Relaxed structures: Mo2NiAl5

In Mo2NiAl5, one Mo atom in 8 (next to 12 Al) was replaced by Mn, W or Re. All runs used one cell of 32 atoms, in which the atoms and the lattice relaxed.

Mo2NiAl5 (P4/mmm), relaxed in r2SCAN:
{"group": "P4/mmm", "cell": {"a": 3.747, "c": 8.166}, "sites": [["Al", "1c", 0.5, 0.5, 0], ["Al", "4i", 0, 0.5, 0.2643], ["Mo", "1a", 0, 0, 0], ["Mo", "1d", 0.5, 0.5, 0.5], ["Ni", "1b", 0, 0, 0.5]]}

Mo2NiAl5 (P4/mmm), relaxed in HSE06:
{"group": "P4/mmm", "cell": {"a": 3.737, "c": 8.193}, "sites": [["Al", "1c", 0.5, 0.5, 0], ["Al", "4i", 0, 0.5, 0.2664], ["Mo", "1a", 0, 0, 0], ["Mo", "1d", 0.5, 0.5, 0.5], ["Ni", "1b", 0, 0, 0.5]]}

Mn substituting for Mo (next to 12 Al) in Mo2NiAl5 (P4/mmm), 1 in 8, spin-polarized, relaxed in r2SCAN (doubtful: the cells may be in different spin or electronic states, so their differences needn't come from the stated change):
{"group": "I4/mmm", "cell": {"a": 7.516, "c": 16.225}, "sites": [["Al", "8h", 0.2459, 0.2459, 0], ["Al", "16n", 0, 0.2497, 0.3689], ["Al", "16n", 0, 0.2518, 0.1323], ["Mn", "2a", 0, 0, 0], ["Mo", "2b", 0, 0, 0.5], ["Mo", "4c", 0, 0.5, 0], ["Mo", "8f", 0.25, 0.25, 0.25], ["Ni", "4d", 0, 0.5, 0.25], ["Ni", "4e", 0, 0, 0.2499]]}

Mn substituting for Mo (next to 12 Al) in Mo2NiAl5 (P4/mmm), 1 in 8, spin-polarized, relaxed in PBEsol:
{"group": "I4/mmm", "cell": {"a": 7.479, "c": 16.19}, "sites": [["Al", "8h", 0.2447, 0.2447, 0], ["Al", "16n", 0, 0.2498, 0.3684], ["Al", "16n", 0, 0.2502, 0.1317], ["Mn", "2a", 0, 0, 0], ["Mo", "2b", 0, 0, 0.5], ["Mo", "4c", 0, 0.5, 0], ["Mo", "8f", 0.25, 0.25, 0.25], ["Ni", "4d", 0, 0.5, 0.25], ["Ni", "4e", 0, 0, 0.2465]]}

W substituting for Mo (next to 12 Al) in Mo2NiAl5 (P4/mmm), 1 in 8, spin-polarized, relaxed in r2SCAN (doubtful: the cells may be in different spin or electronic states, so their differences needn't come from the stated change):
{"group": "I4/mmm", "cell": {"a": 7.486, "c": 16.379}, "sites": [["Al", "8h", 0.2494, 0.2494, 0.5], ["Al", "16n", 0, 0.2496, 0.1314], ["Al", "16n", 0, 0.2504, 0.3684], ["Mo", "2b", 0, 0, 0.5], ["Mo", "4c", 0, 0.5, 0], ["Mo", "8f", 0.25, 0.25, 0.25], ["Ni", "4d", 0, 0.5, 0.25], ["Ni", "4e", 0, 0, 0.2511], ["W", "2a", 0, 0, 0]]}

W substituting for Mo (next to 12 Al) in Mo2NiAl5 (P4/mmm), 1 in 8, spin-polarized, relaxed in PBEsol:
{"group": "I4/mmm", "cell": {"a": 7.481, "c": 16.29}, "sites": [["Al", "8h", 0.2494, 0.2494, 0.5], ["Al", "16n", 0, 0.2493, 0.1323], ["Al", "16n", 0, 0.2506, 0.3677], ["Mo", "2b", 0, 0, 0.5], ["Mo", "4c", 0, 0.5, 0], ["Mo", "8f", 0.25, 0.25, 0.25], ["Ni", "4d", 0, 0.5, 0.25], ["Ni", "4e", 0, 0, 0.2524], ["W", "2a", 0, 0, 0]]}

Re substituting for Mo (next to 12 Al) in Mo2NiAl5 (P4/mmm), 1 in 8, relaxed in r2SCAN:
{"group": "I4/mmm", "cell": {"a": 7.484, "c": 16.296}, "sites": [["Al", "8h", 0.2493, 0.2493, 0], ["Al", "16n", 0, 0.2497, 0.1325], ["Al", "16n", 0, 0.2503, 0.368], ["Mo", "2b", 0, 0, 0.5], ["Mo", "4c", 0, 0.5, 0], ["Mo", "8f", 0.25, 0.25, 0.25], ["Ni", "4d", 0, 0.5, 0.25], ["Ni", "4e", 0, 0, 0.2501], ["Re", "2a", 0, 0, 0]]}

Re substituting for Mo (next to 12 Al) in Mo2NiAl5 (P4/mmm), 1 in 8, relaxed in PBEsol:
{"group": "I4/mmm", "cell": {"a": 7.468, "c": 16.273}, "sites": [["Al", "8h", 0.2493, 0.2493, 0], ["Al", "16n", 0, 0.2497, 0.1326], ["Al", "16n", 0, 0.2503, 0.3678], ["Mo", "2b", 0, 0, 0.5], ["Mo", "4c", 0, 0.5, 0], ["Mo", "8f", 0.25, 0.25, 0.25], ["Ni", "4d", 0, 0.5, 0.25], ["Ni", "4e", 0, 0, 0.2501], ["Re", "2a", 0, 0, 0]]}

Re substituting for Mo (next to 12 Al) in Mo2NiAl5 (P4/mmm), 1 in 8, relaxed in HSE06:
{"group": "I4/mmm", "cell": {"a": 7.464, "c": 16.347}, "sites": [["Al", "8h", 0.2495, 0.2495, 0], ["Al", "16n", 0, 0.2499, 0.1337], ["Al", "16n", 0, 0.2501, 0.3669], ["Mo", "2b", 0, 0, 0.5], ["Mo", "4c", 0, 0.5, 0], ["Mo", "8f", 0.25, 0.25, 0.25], ["Ni", "4d", 0, 0.5, 0.25], ["Ni", "4e", 0, 0, 0.2497], ["Re", "2a", 0, 0, 0]]}
